Relaxed structures: LiBiCr4O8

In LiBiCr4O8, every Bi atom was replaced by As or Sb. Each began in the structure of LiBiCr4O8, and the atoms and the lattice relaxed within its symmetry.

LiBiCr4O8 (Imm2), spin-polarized, relaxed in PBEsol (Quantum ESPRESSO):
{"group": "Imm2", "cell": {"a": 6.089, "b": 6.09, "c": 8.363}, "sites": [["Bi", "2a", 0, 0, 0.9999], ["Cr", "4c", 0.2425, 0, 0.3802], ["Cr", "4d", 0, 0.2425, 0.6198], ["Li", "2b", 0, 0.5, 0.25], ["O", "4c", 0.2032, 0.5, 0.6433], ["O", "4c", 0.2172, 0, 0.6164], ["O", "4d", 0, 0.2172, 0.3837], ["O", "4d", 0, 0.2968, 0.8567]]}

LiBiCr4O8 (Imm2), spin-polarized, relaxed in PW91 (SIESTA):
{"group": "Imm2", "cell": {"a": 6.167, "b": 6.169, "c": 8.546}, "sites": [["Bi", "2a", 0, 0, 0.0001], ["Cr", "4c", 0.2424, 0, 0.6201], ["Cr", "4d", 0, 0.2424, 0.3799], ["Li", "2b", 0, 0.5, 0.75], ["O", "4c", 0.2031, 0.5, 0.3551], ["O", "4c", 0.2168, 0, 0.3861], ["O", "4d", 0, 0.2168, 0.6139], ["O", "4d", 0, 0.297, 0.1449]]}

LiAsCr4O8 (Imm2), spin-polarized, relaxed in PW91 (SIESTA):
{"group": "Imm2", "cell": {"a": 6.03, "b": 6.031, "c": 8.363}, "sites": [["As", "2a", 0, 0, 0.0001], ["Cr", "4c", 0.242, 0, 0.38], ["Cr", "4d", 0, 0.242, 0.62], ["Li", "2b", 0, 0.5, 0.25], ["O", "4c", 0.2174, 0.5, 0.6372], ["O", "4c", 0.2202, 0, 0.6155], ["O", "4d", 0, 0.2202, 0.3845], ["O", "4d", 0, 0.2828, 0.8628]]}

LiSbCr4O8 (Imm2), spin-polarized, relaxed in PW91 (SIESTA):
{"group": "Imm2", "cell": {"a": 6.126, "b": 6.128, "c": 8.475}, "sites": [["Cr", "4c", 0.2418, 0, 0.3802], ["Cr", "4d", 0, 0.2418, 0.6198], ["Li", "2b", 0, 0.5, 0.25], ["O", "4c", 0.2077, 0.5, 0.6419], ["O", "4c", 0.2178, 0, 0.6148], ["O", "4d", 0, 0.2178, 0.3852], ["O", "4d", 0, 0.2924, 0.8581], ["Sb", "2a", 0, 0, 0.9999]]}
